Trigonal Au4SeS from first principles

This crystal was built from In2S (R-3m) by making a 2 + 2 superlattice of S and Se (0001) planes, then replacing In by Au.

The DFT code relaxed the cell in PBEsol, with the DFT code's soft PAW datasets, plane waves to 420 eV, Gaussian smearing of 0.1 eV. That geometry also served for the hybrid HSE06. A copy was also relaxed with r2SCAN.

Computing times, on virtual CPUs of a shared Intel Xeon server
Method | k-points | One run
PBEsol | 9×9×9 | 2.6 min on 2 CPUs
r2SCAN | 9×9×9 | 90 s on 2 CPUs
HSE06 | 9×9×9 | 3.7 min on 16 CPUs
One run is the wall time to compute the 12-atom cell from scratch, at fixed geometry with those k-points, plus any analysis of its bands, orbitals and charges, which differs between methods.

A machine-learned potential finds that this structure, once disturbed, distorts and gains at least 113 meV per atom. The formation energy's elemental references include the S8 molecule. HSE06 tends to make a metal's bands too wide and its moments too large, so a GGA is often nearer to measurement. The density of states is a broadened average over interpolated bands, and can be 20% or more from the value at the Fermi level itself.

Trigonal, R-3m (No. 166, hexagonal axes), with a = 3.409 Å, c = 65.390 Å
Se 6c (0, 0, 0.0420)
S 6c (0, 0, 0.4613)
Au 6c (0, 0, 0.3189), 6c (0, 0, 0.1809), 6c (0, 0, 0.4044), 6c (0, 0, 0.1006)

Formation energy (eV/atom): PBEsol gives 0.212, r2SCAN gives 0.226
Volume per atom (Å³): PBEsol gives 18.28, r2SCAN gives 19.34
Density of states within 0.4 eV of E_F (states/eV per atom): PBEsol gives 0.51, HSE06 gives 0.42, r2SCAN gives 0.51

It has no band gap in PBEsol. It has none in HSE06 either. The machine-learned potential MACE-MPA-0 has no result, as it relaxes the crystal to another structure.

In PBEsol it is unstable against its elements.